Crystal record: CdGeAs4N2 (P-6m2)

The starting structure is that of V2GaN (P6_3/mmc), with Ga replaced by equal parts of Cd and Ge and V replaced by As in one ordered arrangement.

Method
PBEsol: plane-wave DFT (VASP), gave the structure
MACE-MPA-0: machine-learned potential, relaxed for itself

Computing times, on virtual CPUs of a shared server
Method | k-points | One run
PBEsol (VASP) | 14×14×2 | 3.3 min on 1 CPU
r2SCAN+rVV10 (VASP) | 14×14×2 | 9.4 min on 4 CPUs
MACE-MPA-0 | n/a | under 1 s on 1 CPU
One run is the wall time to compute the 8-atom cell from scratch, at fixed geometry with those k-points, plus any analysis of its bands, orbitals and charges, which differs between methods.

A machine-learned potential finds that this structure, once disturbed, distorts and gains at least 108 meV per atom. The density of states is a broadened average over interpolated bands, and can be 20% or more from the value at the Fermi level itself.

Properties
Formation energy (eV/atom): PBEsol gives 0.501, MACE-MPA-0 gives 0.470
Volume per atom (Å³): PBEsol gives 16.50, MACE-MPA-0 gives 20.02
Density of states at E_F (states/eV per atom): PBEsol gives 0.44

It has no band gap in PBEsol.

Stability
At 0 K, MACE-MPA-0 finds it unstable, with imaginary vibration at the zone centre (down to 43i cm⁻¹). In PBEsol it is unstable against its elements.

Structure
{"space_group": "P-6m2 (No. 187)", "abc_angstrom": [2.953, 2.953, 17.479], "angles": [90, 90, 120], "sites": [["N", "2g", 0, 0, 0.2084], ["Ge", "1e", 0.6667, 0.3333, 0], ["As", "2i", 0.6667, 0.3333, 0.3604], ["As", "2h", 0.3333, 0.6667, 0.152], ["Cd", "1d", 0.3333, 0.6667, 0.5]]}